Ho2Fe6BC3 (P-6m2)

This crystal was built from HoCo3B2 (P6/mmm) by replacing Co by Fe, then replacing 75% of the B by C in an ordered pattern.

Structure relaxed by PBEsol in our DFT code. Also run on that structure: the hybrid HSE06 (our DFT code). Relaxed separately: the machine-learned potential PET-OMat-S.

Computing times, on virtual CPUs of a shared AMD EPYC server
Method | k-points | One run
PBEsol (our DFT code) | 7×7×5 | 2.7 min on 2 CPUs
mBEEF (VASP) | 7×7×5 | not given
r2SCAN (VASP) | 7×7×5 | not given
HSE06 (our DFT code) | 7×7×5 | 12 min on 12 CPUs
PET-OMat-S | n/a | under 1 s on 1 CPU
PBEsol+DMFT (w2dynamics) | 10×10×8 | not given
One run is the wall time to compute the 12-atom cell from scratch, at fixed geometry with those k-points, plus any analysis of its bands, orbitals and charges, which differs between methods. DMFT's k-points and times are for primitive cells, which can have fewer atoms, and one run covers its bands and all the iterations of its loop.

The formation energy's elemental references include diamond-cubic C. PBEsol: Without U the 4f levels lie too near the Fermi level. HSE06: An open 4f shell can settle in one of several states, which need not be the lowest. HSE06 tends to make a metal's bands too wide and its moments too large, so a GGA is often nearer to measurement. The spins were started parallel, and another order may lie lower. A review of the runs doubts the formation energy from PBEsol (our DFT code), as the run may have ended in a false, metastable or unconverged electronic or spin state.

The crystal is hexagonal (P-6m2). Its primitive cell in extended XYZ format, in Å:
12
Lattice="5.0269 0 0 -2.5134 4.3534 0 0 0 5.4865" pbc="T T T"
C 0 2.902 0
C 0 2.902 2.743
C 2.513 1.451 0
B 2.513 1.451 2.743
Fe 0 4.336 1.333
Fe 0 4.336 4.153
Fe 1.242 2.185 1.333
Fe 1.242 2.185 4.153
Fe -1.242 2.185 1.333
Fe -1.242 2.185 4.153
Ho 0 0 0
Ho 0 0 2.743

Formation energy (eV/atom): PBEsol gives −0.254, PET-OMat-S gives −0.196
Spin moment per atom (μB): PBEsol gives 0.76, HSE06 gives 0.84
Volume per atom (Å³): PBEsol gives 10.01, PET-OMat-S gives 10.38
Bulk modulus (GPa): PET-OMat-S gives 240

It has no band gap in PBEsol, and the states at the Fermi level are mainly Ho f and Fe d. It has none in HSE06 either. r2SCAN in the program VASP disagrees on the spin moment per atom, giving 1.20 μB. Dynamical mean-field theory (PBEsol+DMFT in w2dynamics; U = 6.6 eV and J = 0.82 eV on Fe d; no 4f states) describes the paramagnet at 600 K. Such results depend on U and J. The paramagnet is a Fermi liquid. It has a mass enhancement of 1.5 and no large unscreened d moment.

At 0 K, PET-OMat-S finds no imaginary vibration in a supercell of 48 atoms.